Relaxed structures: BaAg2GeS4

Biaxial strain was applied to BaAg2GeS4 in the (001) plane. Positive strain is tensile. The atoms and the rest of the lattice relaxed, so that the only stress is the imposed one.

BaAg2GeS4 (I-42m), unstable to distortion according to a learned potential, relaxed in PBEsol (GPAW):
{"group": "I-42m", "cell": {"a": 6.733, "c": 8.082}, "sites": [["Ag", "4d", 0, 0.5, 0.25], ["Ba", "2a", 0, 0, 0], ["Ge", "2b", 0, 0, 0.5], ["S", "8i", 0.1918, 0.1918, 0.3418]]}

BaAg2GeS4 (I-42m), unstable to distortion according to a learned potential, relaxed in LAK (VASP):
{"group": "I-42m", "cell": {"a": 6.968, "c": 8.239}, "sites": [["Ag", "4d", 0, 0.5, 0.25], ["Ba", "2a", 0, 0, 0], ["Ge", "2b", 0, 0, 0.5], ["S", "8i", 0.1868, 0.1868, 0.3458]]}

BaAg2GeS4 (I-42m), unstable to distortion according to a learned potential, relaxed in PBE (CP2K):
{"group": "I-42m", "cell": {"a": 6.872, "c": 8.362}, "sites": [["Ag", "4d", 0, 0.5, 0.25], ["Ba", "2a", 0, 0, 0], ["Ge", "2b", 0, 0, 0.5], ["S", "8i", 0.1886, 0.1886, 0.3433]]}

BaAg2GeS4 (I-42m), +1% biaxial strain in the (001) plane, relaxed in PBEsol (GPAW):
{"group": "I-42m", "cell": {"a": 6.801, "c": 7.961}, "sites": [["Ag", "4d", 0, 0.5, 0.25], ["Ba", "2a", 0, 0, 0], ["Ge", "2b", 0, 0, 0.5], ["S", "8i", 0.1912, 0.1912, 0.3406]]}

BaAg2GeS4 (I-42m), +1% biaxial strain in the (001) plane, relaxed in LAK (VASP):
{"group": "I-42m", "cell": {"a": 7.038, "c": 8.131}, "sites": [["Ag", "4d", 0, 0.5, 0.25], ["Ba", "2a", 0, 0, 0], ["Ge", "2b", 0, 0, 0.5], ["S", "8i", 0.1857, 0.1857, 0.3443]]}

BaAg2GeS4 (I-42m), +1% biaxial strain in the (001) plane, relaxed in PBE (CP2K):
{"group": "I-42m", "cell": {"a": 6.941, "c": 8.244}, "sites": [["Ag", "4d", 0, 0.5, 0.25], ["Ba", "2a", 0, 0, 0], ["Ge", "2b", 0, 0, 0.5], ["S", "8i", 0.1877, 0.1877, 0.3419]]}

BaAg2GeS4 (I-42m), +2% biaxial strain in the (001) plane, relaxed in PBEsol (GPAW):
{"group": "I-42m", "cell": {"a": 6.868, "c": 7.856}, "sites": [["Ag", "4d", 0, 0.5, 0.25], ["Ba", "2a", 0, 0, 0], ["Ge", "2b", 0, 0, 0.5], ["S", "8i", 0.1905, 0.1905, 0.3396]]}

BaAg2GeS4 (I-42m), +2% biaxial strain in the (001) plane, relaxed in LAK (VASP):
{"group": "I-42m", "cell": {"a": 7.108, "c": 8.037}, "sites": [["Ag", "4d", 0, 0.5, 0.25], ["Ba", "2a", 0, 0, 0], ["Ge", "2b", 0, 0, 0.5], ["S", "8i", 0.1846, 0.1846, 0.3429]]}

BaAg2GeS4 (I-42m), +2% biaxial strain in the (001) plane, relaxed in PBE (CP2K):
{"group": "I-42m", "cell": {"a": 7.01, "c": 8.142}, "sites": [["Ag", "4d", 0, 0.5, 0.25], ["Ba", "2a", 0, 0, 0], ["Ge", "2b", 0, 0, 0.5], ["S", "8i", 0.1869, 0.1869, 0.3407]]}

BaAg2GeS4 (I-42m), +3% biaxial strain in the (001) plane, relaxed in PBEsol (GPAW):
{"group": "I-42m", "cell": {"a": 6.935, "c": 7.764}, "sites": [["Ag", "4d", 0, 0.5, 0.25], ["Ba", "2a", 0, 0, 0], ["Ge", "2b", 0, 0, 0.5], ["S", "8i", 0.1898, 0.1898, 0.3387]]}

BaAg2GeS4 (I-42m), +3% biaxial strain in the (001) plane, relaxed in LAK (VASP):
{"group": "I-42m", "cell": {"a": 7.178, "c": 7.954}, "sites": [["Ag", "4d", 0, 0.5, 0.25], ["Ba", "2a", 0, 0, 0], ["Ge", "2b", 0, 0, 0.5], ["S", "8i", 0.1835, 0.1835, 0.3417]]}

BaAg2GeS4 (I-42m), +3% biaxial strain in the (001) plane, relaxed in PBE (CP2K):
{"group": "I-42m", "cell": {"a": 7.078, "c": 8.053}, "sites": [["Ag", "4d", 0, 0.5, 0.25], ["Ba", "2a", 0, 0, 0], ["Ge", "2b", 0, 0, 0.5], ["S", "8i", 0.186, 0.186, 0.3397]]}

BaAg2GeS4 (I-42m), +3% biaxial strain in the (001) plane, other dimensions held, relaxed in PBEsol (GPAW):
{"group": "I-42m", "cell": {"a": 6.935, "c": 8.082}, "sites": [["Ag", "4d", 0, 0.5, 0.25], ["Ba", "2a", 0, 0, 0], ["Ge", "2b", 0, 0, 0.5], ["S", "8i", 0.1883, 0.1883, 0.3404]]}

BaAg2GeS4 (I-42m), +3% biaxial strain in the (001) plane, other dimensions held, relaxed in LAK (VASP):
{"group": "I-42m", "cell": {"a": 7.178, "c": 8.239}, "sites": [["Ag", "4d", 0, 0.5, 0.25], ["Ba", "2a", 0, 0, 0], ["Ge", "2b", 0, 0, 0.5], ["S", "8i", 0.1825, 0.1825, 0.3437]]}

BaAg2GeS4 (I-42m), +3% biaxial strain in the (001) plane, other dimensions held, relaxed in PBE (CP2K):
{"group": "I-42m", "cell": {"a": 7.078, "c": 8.361}, "sites": [["Ag", "4d", 0, 0.5, 0.25], ["Ba", "2a", 0, 0, 0], ["Ge", "2b", 0, 0, 0.5], ["S", "8i", 0.185, 0.185, 0.3418]]}
